Relaxed structures: La2Au2Al

Films of La2Au2Al were cut with (100) or (101) faces. Each has the bulk's composition, and bare surfaces. Indices refer to the conventional cell of the ordered crystal (P4/mbm). The in-plane lattice was held at the bulk's, and all atoms relaxed.

The (100) surface of La2Au2Al (P4/mbm), 11.8 Å film, relaxed in r2SCAN:
15
Lattice="7.995 0 0 0 4.0466 0 0 0 23.5826" pbc="T T F"
La 6.008 0 6.624
Au 1.436 2.023 6.944
Al 3.842 2.023 8.046
Au 6.874 2.023 8.625
La 1.284 0 9.187
La 5.456 0 10.451
Au 2.967 2.023 10.724
Al 0 2.023 11.791
Au 5.028 2.023 12.858
La 2.539 0 13.131
La 6.711 0 14.395
Au 1.121 2.023 14.958
Al 4.153 2.023 15.537
Au 6.56 2.023 16.638
La 1.987 0 16.959

The (100) surface of La2Au2Al (P4/mbm), 11.8 Å film, relaxed in PBEsol:
15
Lattice="7.8354 0 0 0 4.0463 0 0 0 23.5826" pbc="T T F"
La 5.998 0 6.695
Au 1.356 2.023 7.014
Al 3.792 2.023 8.095
Au 6.726 2.023 8.701
La 1.274 0 9.225
La 5.339 0 10.479
Au 2.891 2.023 10.752
Al 0 2.023 11.791
Au 4.945 2.023 12.83
La 2.496 0 13.103
La 6.561 0 14.358
Au 1.109 2.023 14.882
Al 4.044 2.023 15.488
Au 6.479 2.023 16.569
La 1.837 0 16.887

The (101) surface of La2Au2Al (P4/mbm), 10.8 Å film, relaxed in r2SCAN:
30
Lattice="7.995 0 0 0 8.9605 0 0 0 23.2492" pbc="T T F"
La 6.482 1.888 6.807
Au 2.503 7.502 6.896
Au 5.092 8.512 7.558
La 1.436 4.763 7.735
Al 0.046 7.938 7.696
La 5.457 5.669 8.281
Au 1.159 1.593 8.356
Al 3.81 2.639 8.787
Au 7.082 3.442 9.292
La 2.765 8.421 9.686
Au 3.017 5.181 10.141
La 6.562 0.458 10.237
Al 0.067 6.26 10.419
Au 5.085 6.936 11.132
La 1.402 2.959 11.381
La 5.399 3.878 11.868
Au 1.088 8.861 12.117
Al 4.065 0.577 12.83
La 2.565 6.379 13.013
Au 7.015 1.656 13.108
La 6.763 7.376 13.563
Au 3.085 3.395 13.957
Al 7.807 4.198 14.462
Au 5.157 5.243 14.894
La 1.46 1.168 14.968
La 5.434 2.074 15.514
Al 4.043 7.86 15.553
Au 1.095 7.286 15.691
La 2.485 4.949 16.442
Au 6.501 8.296 16.353

The (101) surface of La2Au2Al (P4/mbm), 10.8 Å film, relaxed in PBEsol:
30
Lattice="7.8354 0 0 0 8.8185 0 0 0 23.2492" pbc="T T F"
La 6.392 1.951 6.81
Au 2.453 7.449 6.913
Au 4.987 8.488 7.6
La 1.406 4.723 7.749
Al 0.009 7.862 7.699
La 5.33 5.64 8.279
Au 1.148 1.604 8.358
Al 3.778 2.585 8.837
Au 6.932 3.435 9.311
La 2.687 8.283 9.697
Au 2.946 5.112 10.143
La 6.438 0.486 10.238
Al 0.044 6.145 10.461
Au 4.993 6.847 11.123
La 1.388 2.896 11.378
La 5.306 3.832 11.871
Au 1.076 8.7 12.126
Al 3.962 0.583 12.788
La 2.52 6.243 13.011
Au 6.864 1.616 13.106
La 6.605 7.264 13.552
Au 3.014 3.293 13.938
Al 7.695 4.144 14.412
Au 5.066 5.125 14.891
La 1.412 1.088 14.97
La 5.324 2.005 15.5
Al 3.926 7.685 15.55
Au 1.07 7.059 15.65
Au 6.37 8.098 16.336
La 2.474 4.778 16.439
